RhPtAl2 (Pmmm)

This crystal was derived from IrPtAl2 (Pmmm) by replacing Ir by Rh.

r2SCAN: meta-GGA DFT (our DFT code), gave the structure
HSE06: hybrid DFT (our DFT code), relaxed for itself

Computing times, on virtual CPUs of a shared AMD EPYC server
Method | k-points | One run
r2SCAN (our DFT code) | 12×10×6 | 35 s on 1 CPU
r2SCAN (VASP) | 12×10×6 | not given
r2SCAN+SOC (our DFT code) | 12×10×6 | 63 s on 1 CPU
mBEEF (VASP) | 12×10×6 | not given
HSE06 (our DFT code) | 10×8×5 | 40 s on 2 CPUs
PBEsol+DMFT (w2dynamics) | 16×14×8 | not given
One run is the wall time to compute the 4-atom cell from scratch, at fixed geometry with those k-points, plus any analysis of its bands, orbitals and charges, which differs between methods. DMFT's k-points and times are for primitive cells, which can have fewer atoms, and one run covers its bands and all the iterations of its loop.

The plasma energy is the unscreened one, from the bands' slopes on the Fermi surface, which was sampled on a fine grid of its own, and not on the k-mesh. It is not the plasmon's energy, which is shifted by transitions between bands. Among metals that have been measured, Drude fits to optical data mostly come within 10% of such values for simple and noble metals. They are up to about 40% lower for transition metals and their compounds, and lower still for strongly correlated ones. The mean over directions is a root mean square. Spin-orbit coupling can matter with Pt: in tests on metals with 5d elements, it lowered the plasma energy by 5% typically and 17% at most. The product ρλ of resistivity and mean free path follows from the Fermi surface alone, which was sampled on a fine grid of its own, and not on the k-mesh. It assumes one mean free path λ for all electrons, and gives neither ρ nor λ by itself. The smaller it is, the less resistivity a thin film's or wire's surfaces add. As a guide to real films it is rough: among metals that have been measured, fits to resistivity against thickness match it for some, and are larger for most, at times tenfold. The mean over directions is a harmonic one. Spin-orbit coupling can matter with Pt: in tests on W and Pt, it raised ρλ by 10 to 25%. HSE06 tends to make a metal's bands too wide and its moments too large, so a GGA is often nearer to measurement.

Method | Formation energy (eV/atom) | Volume per atom (Å³) | Drude plasma energy (mean over directions), in eV | Resistivity times mean free path, ρλ (mean over directions), in 10⁻¹⁶ Ω m²
r2SCAN | −1.075 | 13.81 | 6.69 | 11.0
HSE06 | −1.226 | 13.73 | n/a | n/a

It has no band gap in r2SCAN. It has none in HSE06 either. Dynamical mean-field theory (PBEsol+DMFT in w2dynamics; U = 4.5 eV and J = 0.67 eV on Rh d) describes the paramagnet at 600 K. Such results depend on U and J. The paramagnet is a Fermi liquid. It has a mass enhancement of 1.0 and no large unscreened d moment.

At 0 K, PBEsol in our DFT code finds an imaginary vibration in a supercell of 160 atoms, which may only come from too few k-points, though HSE06 finds no imaginary vibration at the zone centre.

The crystal is orthorhombic (Pmmm). Its primitive cell in JSON:
{"lattice_angstrom": [[2.9223, 0.0, 0.0], [0.0, 3.2895, 0.0], [0.0, 0.0, 5.7462]], "species": ["Al", "Al", "Rh", "Pt"], "fractional": [[0.5, 0.5, 0.2425], [0.5, 0.5, 0.7575], [0.0, 0.0, 0.0], [0.0, 0.0, 0.5]]}